Crystal record: PtRhCo2 (R-3m)

PtRhCo2 was derived from IrRhCo2 (R-3m; itself made from Co by substitution) by replacing Ir by Pt.

PBE: plane-wave DFT (VASP), gave the structure
MACE-MPA-0: machine-learned potential, relaxed for itself

Computing times, on virtual CPUs of a shared server
Method | k-points | One run
PBE (VASP) | 16×16×16 | 3.4 min on 6 CPUs
SCAN (VASP) | 16×16×16 | 31 min on 12 CPUs
MACE-MPA-0 | n/a | under 1 s on 1 CPU
One run is the wall time to compute the 4-atom cell from scratch, at fixed geometry with those k-points, plus any analysis of its bands, orbitals and charges, which differs between methods.

The plasma energy is the unscreened one, from the bands' slopes on the Fermi surface, which was sampled on a fine grid of its own, and not on the k-mesh. It is not the plasmon's energy, which is shifted by transitions between bands. Among metals that have been measured, Drude fits to optical data mostly come within 10% of such values for simple and noble metals. They are up to about 40% lower for transition metals and their compounds, and lower still for strongly correlated ones. The mean over directions is a root mean square. Spin-orbit coupling can matter with Pt: in tests on metals with 5d elements, it lowered the plasma energy by 5% typically and 17% at most. Bulk PtRhCo2 was computed with parallel spins. At its relaxed geometry under PBE, one antiparallel start ends about 160 meV per magnetic atom higher, and no other order was tried.

Property | Method and value
Formation energy (eV/atom) | PBE gives 0.021, MACE-MPA-0 gives 0.025
Spin moment per atom (μB) | PBE gives 1.17
Volume per atom (Å³) | PBE gives 13.25, MACE-MPA-0 gives 13.37
Drude plasma energy (mean over directions), in eV | PBE gives 6.38

It has no band gap in PBE, and the states at the Fermi level are mainly Co d.

At 0 K, MACE-MPA-0 finds no imaginary vibration in a supercell of 64 atoms. In PBE it is unstable against its elements.

data_PtRhCo2
_symmetry_space_group_name_H-M 'R-3m'
_symmetry_Int_Tables_number 166
_cell_length_a 2.674
_cell_length_b 2.674
_cell_length_c 25.681
_cell_angle_alpha 90
_cell_angle_beta 90
_cell_angle_gamma 120
loop_
_atom_site_label
_atom_site_fract_x
_atom_site_fract_y
_atom_site_fract_z
Co1 0 0 0.2515
Rh1 0 0 0
Pt1 0 0 0.5